Relaxed structures: Ga2NP

One point defect at a time was put into Ga2NP: N vacancy; Ga-on-P antisite; Cu interstitial. The perfect cell has 36 atoms. Its lattice was held, and the atoms relaxed.

A neutral N vacancy in Ga2NP (P3m1), 36-atom cell, relaxed in PBEsol (Quantum ESPRESSO):
{"group": "R3m", "cell": {"a": 10.509, "c": 17.53}, "sites": [["Ga", "3a", 0, 0, 0.1717], ["Ga", "3a", 0, 0, 0.452], ["Ga", "3a", 0, 0, 0.7907], ["Ga", "9b", 0.2118, 0.4237, 0.9286], ["Ga", "9b", 0.2194, 0.1097, 0.9364], ["Ga", "9b", 0.2195, 0.1097, 0.5967], ["Ga", "18c", 0.0009, 0.3322, 0.7887], ["N", "3a", 0, 0, 0.5641], ["N", "3a", 0, 0, 0.9018], ["N", "18c", 0.0085, 0.3341, 0.5676], ["P", "9b", 0.2, 0.1, 0.0758], ["P", "9b", 0.2199, 0.1099, 0.7308], ["P", "9b", 0.221, 0.442, 0.0635]]}

A neutral Ga-on-P antisite in Ga2NP (P3m1), 36-atom cell, relaxed in PBEsol (Quantum ESPRESSO):
{"group": "R3m", "cell": {"a": 10.509, "c": 17.53}, "sites": [["Ga", "3a", 0, 0, 0.1469], ["Ga", "3a", 0, 0, 0.279], ["Ga", "3a", 0, 0, 0.4929], ["Ga", "3a", 0, 0, 0.8206], ["Ga", "9b", 0.1089, 0.5544, 0.3469], ["Ga", "9b", 0.1092, 0.2183, 0.3548], ["Ga", "9b", 0.1093, 0.5547, 0.6761], ["Ga", "18c", 0.0008, 0.3304, 0.1552], ["N", "9b", 0.1071, 0.5535, 0.7867], ["N", "9b", 0.1087, 0.5543, 0.4582], ["N", "9b", 0.1092, 0.5546, 0.1308], ["P", "3a", 0, 0, 0.6264], ["P", "3a", 0, 0, 0.9546], ["P", "18c", 0.0033, 0.3288, 0.2896]]}

A neutral Cu interstitial in Ga2NP (P3m1), 36-atom cell, relaxed in PBEsol (Quantum ESPRESSO):
37
Lattice="0 6.0676 5.8435 -5.2547 3.0338 -5.8435 -5.2547 -3.0338 5.8435" pbc="T T T"
Ga -5.222 3.035 -3.085
P -5.234 2.982 -0.754
Ga -8.694 0.985 0.246
Ga -6.951 4.003 0.246
Ga -5.19 0.974 0.268
Ga -1.708 0.96 0.274
Ga -3.498 3.943 0.259
Ga -5.213 7.055 0.354
N -8.644 0.911 2.205
N -5.201 0.981 2.227
N -1.737 0.999 2.231
N -6.863 3.997 2.205
N -3.553 4.023 2.208
N -5.224 7.061 2.259
Ga -1.898 3.017 2.71
Ga -6.935 -0.049 2.774
Ga -3.472 -0.018 2.794
Ga -8.263 2.748 2.795
Ga -5.177 2.997 2.774
Ga -6.99 6.038 2.758
Ga -3.48 6.054 2.757
Cu -10.113 3.816 3.778
P -6.962 -0.054 5.125
P -5.186 3.022 5.125
P -1.69 2.997 5.11
P -3.449 6.036 5.105
P -6.951 6.075 5.089
P -3.506 0.002 5.182
P -8.617 2.952 5.171
Ga -5.274 1.022 6.141
Ga -3.437 4.033 6.117
Ga -6.915 4.091 6.102
N -5.677 1.255 7.996
N -3.485 4.039 8.075
N -7.012 4.099 8.052
Ga -5.313 3.169 8.553
P -5.192 2.999 10.954
